Relaxed structures: ScAlN2

Films of ScAlN2 with (110) faces were cut to different thicknesses. Each has the bulk's composition, and bare surfaces. Indices refer to the conventional cell of the ordered crystal (P4/mmm). On the cubic axes of the simpler crystal in which Al and Sc aren't told apart, (110) is of the type {100}. The in-plane lattice was held at the bulk's, and all atoms relaxed.

The (110) surface of ScAlN2 (P4/mmm), 4.3 Å film, relaxed in PBE (Quantum ESPRESSO):
8
Lattice="4.3434 0 0 0 4.3246 0 0 0 15.1657" pbc="T T F"
Sc 0 0 6.445
N 2.172 0 6.543
N 0 2.162 6.51
Al 2.172 2.162 6.68
Al 2.172 0 8.485
N 2.172 2.162 8.623
N 0 0 8.656
Sc 0 2.162 8.721

The (110) surface of ScAlN2 (P4/mmm), 6.5 Å film, relaxed in PBE (Quantum ESPRESSO):
12
Lattice="4.3434 0 0 0 4.3246 0 0 0 17.3314" pbc="T T F"
Sc 0 0 6.46
N 0 2.162 6.464
N 2.172 0 6.648
Al 2.172 2.162 6.701
N 0 0 8.666
Al 2.172 0 8.666
Sc 0 2.162 8.666
N 2.172 2.162 8.666
Al 2.172 2.162 10.63
N 2.172 0 10.684
Sc 0 0 10.871
N 0 2.162 10.867

The (110) surface of ScAlN2 (P4/mmm), 8.7 Å film, relaxed in PBE (Quantum ESPRESSO):
16
Lattice="4.3434 0 0 0 4.3246 0 0 0 19.497" pbc="T T F"
Sc 0 0 6.453
N 0 2.162 6.473
N 2.172 0 6.676
Al 2.172 2.162 6.738
N 0 0 8.648
Al 2.172 0 8.683
Sc 0 2.162 8.679
N 2.172 2.162 8.72
Sc 0 0 10.818
N 2.172 0 10.777
N 0 2.162 10.849
Al 2.172 2.162 10.814
Al 2.172 0 12.759
N 2.172 2.162 12.821
N 0 0 13.024
Sc 0 2.162 13.044
